Crystal record: ZrMoTiTe6 (R3)

This crystal was built from Hf2TiTe6 (R-3; itself made from HfTe2 by substitution) by replacing Hf by Mo, then replacing 50% of the Mo by Zr in an ordered pattern.

How was it computed?
The geometry is from r2SCAN+rVV10 (our DFT code, 500 eV cutoff) under symmetry constraints. Single-point runs followed with the hybrid HSE06 (our DFT code). Values from rVV10 (our DFT code) follow a separate relaxation.

Computing times, on virtual CPUs of a shared AMD EPYC server
Method | k-points | One run
r2SCAN+rVV10 (our DFT code) | 6×6×6 | 2.5 min on 2 CPUs
rVV10 (our DFT code) | 6×6×6 | 1.7 min on 2 CPUs
r2SCAN (VASP) | 6×6×6 | not given
HSE06 (our DFT code) | 6×6×6 | 94 s on 16 CPUs
HSE12s (our DFT code) | 6×6×6 | 1.9 min on 16 CPUs
One run is the wall time to compute the 9-atom cell from scratch, at fixed geometry with those k-points, plus any analysis of its bands, orbitals and charges, which differs between methods.

r2SCAN+rVV10 tends to overstate a metal's moments. HSE06 tends to make a metal's bands too wide and its moments too large, so a GGA is often nearer to measurement. Bulk ZrMoTiTe6 was computed with parallel spins. At its relaxed geometry under rVV10, the lower of two antiparallel starts ends within 15 meV per magnetic atom, so the true order is left open. That test may not hold for r2SCAN+rVV10, which finds much larger moments.

Where are the atoms?
The crystal is trigonal, R3 (No. 146, hexagonal axes), with a = 6.606 Å, c = 20.247 Å. Its sites are Ti 3a (0, 0, 0.0002); Te 9b (0.3365, 0.3245, 0.2468), 9b (0.0097, 0.3313, 0.0865); Zr 3a (0, 0, 0.6668); Mo 3a (0, 0, 0.3330).

What does the calculation predict?
Property | Method and value
Formation energy (eV/atom) | r2SCAN+rVV10 gives −0.658, rVV10 gives −0.476
Spin moment per atom (μB) | r2SCAN+rVV10 gives 0.23, HSE06 gives 0.26, rVV10 gives 0.16
Volume per atom (Å³) | r2SCAN+rVV10 gives 28.34, rVV10 gives 28.59
Bulk modulus (GPa) | rVV10 gives 31

It has no band gap in r2SCAN+rVV10, and the states at the Fermi level are mainly Te p and Mo d. It has none in HSE06 or HSE12s either. Local-orbital LDA in the program SIESTA disagrees on the spin moment per atom, giving 0.00 μB.

What is known of its stability?
At 0 K, r2SCAN+rVV10 finds no imaginary vibration at the zone centre.